Relaxed structures: Sr4Zn8SnGeSi6

Hydrostatic pressure was applied to Sr4Zn8SnGeSi6. The atoms and the lattice relaxed at each pressure.

Sr4Zn8SnGeSi6 (I-42m), at 2.5 GPa, relaxed in r2SCAN (VASP):
{"group": "I-42m", "cell": {"a": 6.055, "c": 20.954}, "sites": [["Ge", "2b", 0, 0, 0.5], ["Si", "4c", 0, 0.5, 0], ["Si", "8i", 0.2486, 0.2486, 0.3149], ["Sn", "2a", 0, 0, 0], ["Sr", "8i", 0.2489, 0.2489, 0.1291], ["Zn", "4d", 0, 0.5, 0.25], ["Zn", "4e", 0, 0, 0.2495], ["Zn", "8i", 0.2405, 0.2405, 0.4294]]}

Sr4Zn8SnGeSi6 (I-42m), at 2.5 GPa, relaxed in PBEsol (GPAW):
{"group": "I-42m", "cell": {"a": 6.007, "c": 20.795}, "sites": [["Ge", "2b", 0, 0, 0.5], ["Si", "4c", 0, 0.5, 0], ["Si", "8i", 0.2488, 0.2488, 0.3147], ["Sn", "2a", 0, 0, 0], ["Sr", "8i", 0.2489, 0.2489, 0.1294], ["Zn", "4d", 0, 0.5, 0.25], ["Zn", "4e", 0, 0, 0.2495], ["Zn", "8i", 0.2407, 0.2407, 0.4292]]}

Sr4Zn8SnGeSi6 (I-42m), at 5 GPa, relaxed in r2SCAN (VASP):
{"group": "I-42m", "cell": {"a": 5.993, "c": 20.769}, "sites": [["Ge", "2b", 0, 0, 0.5], ["Si", "4c", 0, 0.5, 0], ["Si", "8i", 0.2487, 0.2487, 0.315], ["Sn", "2a", 0, 0, 0], ["Sr", "8i", 0.2489, 0.2489, 0.1289], ["Zn", "4d", 0, 0.5, 0.25], ["Zn", "4e", 0, 0, 0.2495], ["Zn", "8i", 0.2403, 0.2403, 0.4293]]}

Sr4Zn8SnGeSi6 (I-42m), at 5 GPa, relaxed in PBEsol (GPAW):
{"group": "I-42m", "cell": {"a": 5.945, "c": 20.62}, "sites": [["Ge", "2b", 0, 0, 0.5], ["Si", "4c", 0, 0.5, 0], ["Si", "8i", 0.2488, 0.2488, 0.3148], ["Sn", "2a", 0, 0, 0], ["Sr", "8i", 0.2489, 0.2489, 0.1292], ["Zn", "4d", 0, 0.5, 0.25], ["Zn", "4e", 0, 0, 0.2495], ["Zn", "8i", 0.2406, 0.2406, 0.4292]]}

Sr4Zn8SnGeSi6 (I-42m), at 7.5 GPa, relaxed in r2SCAN (VASP):
{"group": "I-42m", "cell": {"a": 5.938, "c": 20.607}, "sites": [["Ge", "2b", 0, 0, 0.5], ["Si", "4c", 0, 0.5, 0], ["Si", "8i", 0.2487, 0.2487, 0.3151], ["Sn", "2a", 0, 0, 0], ["Sr", "8i", 0.2489, 0.2489, 0.1288], ["Zn", "4d", 0, 0.5, 0.25], ["Zn", "4e", 0, 0, 0.2494], ["Zn", "8i", 0.2402, 0.2402, 0.4292]]}

Sr4Zn8SnGeSi6 (I-42m), at 7.5 GPa, relaxed in PBEsol (GPAW):
{"group": "I-42m", "cell": {"a": 5.89, "c": 20.467}, "sites": [["Ge", "2b", 0, 0, 0.5], ["Si", "4c", 0, 0.5, 0], ["Si", "8i", 0.2489, 0.2489, 0.315], ["Sn", "2a", 0, 0, 0], ["Sr", "8i", 0.2489, 0.2489, 0.129], ["Zn", "4d", 0, 0.5, 0.25], ["Zn", "4e", 0, 0, 0.2495], ["Zn", "8i", 0.2406, 0.2406, 0.4291]]}
